Relaxed structures: NiGe

The outermost plane of Ge on both faces of a (100) film of NiGe was replaced by Al or Si. The film has 12 atoms in its cell. They relaxed, at the in-plane lattice that an earlier step gave it.

A (100) film of NiGe, about 8 Å thick, relaxed in LDA:
12
Lattice="3.4275 0 0 0 5.6769 0 0 0 20.2654" pbc="T T F"
Ge 2.571 3.423 6.602
Ni 2.571 1.108 7.504
Ni 0.857 4.705 7.596
Ge 0.857 2.321 8.411
Ge 2.571 5.18 9.155
Ni 2.571 1.81 10.103
Ni 0.857 3.867 10.162
Ge 0.857 0.497 11.11
Ge 2.571 3.356 11.854
Ni 2.571 0.972 12.67
Ni 0.857 4.569 12.761
Ge 0.857 2.253 13.664

A (100) film of NiGe, about 8 Å thick, with Al for the outermost Ge, relaxed in LDA:
12
Lattice="3.4275 0 0 0 5.6769 0 0 0 20.0631" pbc="T T F"
Al 2.571 3.564 6.644
Ni 2.571 1.094 7.415
Ni 0.857 4.849 7.557
Ge 0.857 2.309 8.282
Ge 2.571 5.184 9.098
Ni 2.571 1.816 10.018
Ni 0.857 3.861 10.045
Ge 0.857 0.493 10.965
Ge 2.571 3.368 11.781
Ni 2.571 0.828 12.506
Ni 0.857 4.583 12.648
Al 0.857 2.113 13.419

A (100) film of NiGe, about 8 Å thick, with Si for the outermost Ge, relaxed in LDA:
12
Lattice="3.4275 0 0 0 5.6769 0 0 0 20.0631" pbc="T T F"
Si 2.571 3.379 6.683
Ni 2.571 1.137 7.373
Ni 0.857 4.626 7.461
Ge 0.857 2.266 8.336
Ge 2.571 5.211 9.035
Ni 2.571 1.803 10.046
Ni 0.857 3.874 10.018
Ge 0.857 0.466 11.028
Ge 2.571 3.411 11.727
Ni 2.571 1.051 12.603
Ni 0.857 4.54 12.69
Si 0.857 2.298 13.38
